Computed properties of Ni2SSe (P3m1)

Ni2SSe was modelled from Co2SSe (P3m1; itself made from CuSe by substitution) by replacing Co by Ni.

Method
Structure relaxed by rev-vdW-DF2 in the program VASP.

Computing times, on virtual CPUs of a shared server
Method | k-points | One run
rev-vdW-DF2 (VASP) | 11×11×2 | 2.6 min on 8 CPUs
One run is the wall time to compute the 12-atom cell from scratch, at fixed geometry with those k-points, plus any analysis of its bands, orbitals and charges, which differs between methods.

The density of states is a broadened average over interpolated bands, and can be 20% or more from the value at the Fermi level itself. The properties listed below are for a state with no moment on Ni. The formation energy's elemental references include the S8 molecule.

Structure
The crystal is trigonal (P3m1). Its primitive cell in extended XYZ format, in Å:
12
Lattice="3.6096 0 0 -1.8048 3.126 0 0 0 17.6702" pbc="T T T"
S 0 0 13.212
S 1.805 1.042 4.096
S 0 2.084 1.316
Ni 0 0 4.895
Ni 1.805 1.042 13.994
Ni 0 0 11.027
Ni 1.805 1.042 1.856
Ni 1.805 1.042 6.351
Ni 0 0 15.468
Se 0 2.084 10.133
Se 0 2.084 7.28
Se 0 2.084 16.393

Properties
Property | rev-vdW-DF2
Formation energy (eV/atom) | −0.296
Volume per atom (Å³) | 16.62
Density of states within 0.4 eV of E_F (states/eV per atom) | 0.81

It has no band gap in rev-vdW-DF2, and the states at the Fermi level are mainly Ni d.